Relaxed structures: Zn2Sn3O8

Hydrostatic pressure was applied to Zn2Sn3O8. The atoms and the lattice relaxed at each pressure.

Zn2Sn3O8 (C2/m), unstable to distortion according to a learned potential, relaxed in PBEsol (VASP):
{"group": "C2/m", "cell": {"a": 9.866, "b": 6.143, "c": 5.416, "beta": 100.03}, "sites": [["O", "4i", 0.1062, 0, 0.3621], ["O", "4i", 0.1078, 0.5, 0.3686], ["O", "8j", 0.1252, 0.2289, 0.8614], ["Sn", "2a", 0, 0, 0], ["Sn", "4h", 0, 0.2561, 0.5], ["Zn", "4i", 0.1978, 0.5, 0.0723]]}

Zn2Sn3O8 (C2/m), at 1.5 GPa, relaxed in PBEsol (VASP):
{"group": "C2/m", "cell": {"a": 9.793, "b": 6.126, "c": 5.404, "beta": 99.91}, "sites": [["O", "4i", 0.1074, 0, 0.3618], ["O", "4i", 0.1086, 0.5, 0.3688], ["O", "8j", 0.1255, 0.2293, 0.8607], ["Sn", "2a", 0, 0, 0], ["Sn", "4h", 0, 0.256, 0.5], ["Zn", "4i", 0.1975, 0.5, 0.0712]]}

Zn2Sn3O8 (C2/m), at 3 GPa, relaxed in PBEsol (VASP):
{"group": "C2/m", "cell": {"a": 9.72, "b": 6.11, "c": 5.394, "beta": 99.77}, "sites": [["O", "4i", 0.1085, 0, 0.3613], ["O", "4i", 0.1094, 0.5, 0.3689], ["O", "8j", 0.1258, 0.2297, 0.8599], ["Sn", "2a", 0, 0, 0], ["Sn", "4h", 0, 0.2559, 0.5], ["Zn", "4i", 0.1971, 0.5, 0.07]]}

Zn2Sn3O8 (C2/m), at 4.5 GPa, relaxed in PBEsol (VASP):
{"group": "C2/m", "cell": {"a": 9.648, "b": 6.095, "c": 5.384, "beta": 99.61}, "sites": [["O", "4i", 0.1096, 0, 0.3607], ["O", "4i", 0.1102, 0.5, 0.3689], ["O", "8j", 0.1261, 0.23, 0.859], ["Sn", "2a", 0, 0, 0], ["Sn", "4h", 0, 0.2557, 0.5], ["Zn", "4i", 0.1966, 0.5, 0.0685]]}
